PbSnSTe (Amm2)

The starting structure is that of PbS (Cmcm), with half of the S replaced by Te and half of the Pb replaced by Sn in one ordered arrangement.

We optimised the atoms and lattice with plane-wave rev-vdW-DF2 in VASP, keeping the symmetry. We then ran the hybrid HSE06 (VASP) on the result.

Computing times, on virtual CPUs of a shared server
Method | k-points | One run
rev-vdW-DF2 (VASP) | 8×8×8 | 4.3 min on 2 CPUs
MS2 (VASP) | 8×8×8 | 4.9 min on 1 CPU
HSE06 (VASP) | 4×5×5 | 13 min on 2 CPUs
One run is the wall time to compute the 4-atom cell from scratch, at fixed geometry with those k-points, plus any analysis of its bands, orbitals and charges, which differs between methods.

A machine-learned potential finds that this structure, once disturbed, distorts and gains at least 53 meV per atom. The HSE06 k-mesh misses a band edge, which was reached by a step of 0.43 eV along the rev-vdW-DF2 bands. Spin-orbit coupling is left out of the properties listed below, though the crystal holds Pb and Te. The formation energy's elemental references include the S8 molecule.

The crystal is orthorhombic (Amm2). Its primitive cell in fractional coordinates:
a, b, c = 4.49, 6.382, 6.382 Å; α, β, γ = 40.07°, 90°, 90°
S 0 0.6376 0.6376
Sn 0.5 0.1272 0.1272
Te 0.5 0.3716 0.3716
Pb 0 0.8636 0.8636

Property | rev-vdW-DF2 | HSE06
Band gap (eV) | 0.43 | 0.80
Formation energy (eV/atom) | −0.361 | n/a
Volume per atom (Å³) | 29.44 | n/a
Harmonic-mean electron mass (m_e) | 0.134 | n/a
Harmonic-mean hole mass (m_e) | 0.19 | n/a

In rev-vdW-DF2 the gap is indirect; the valence edge is mainly Te p and Pb s. Local-orbital LDA in the program SIESTA disagrees on the band gap, giving 0.18 eV.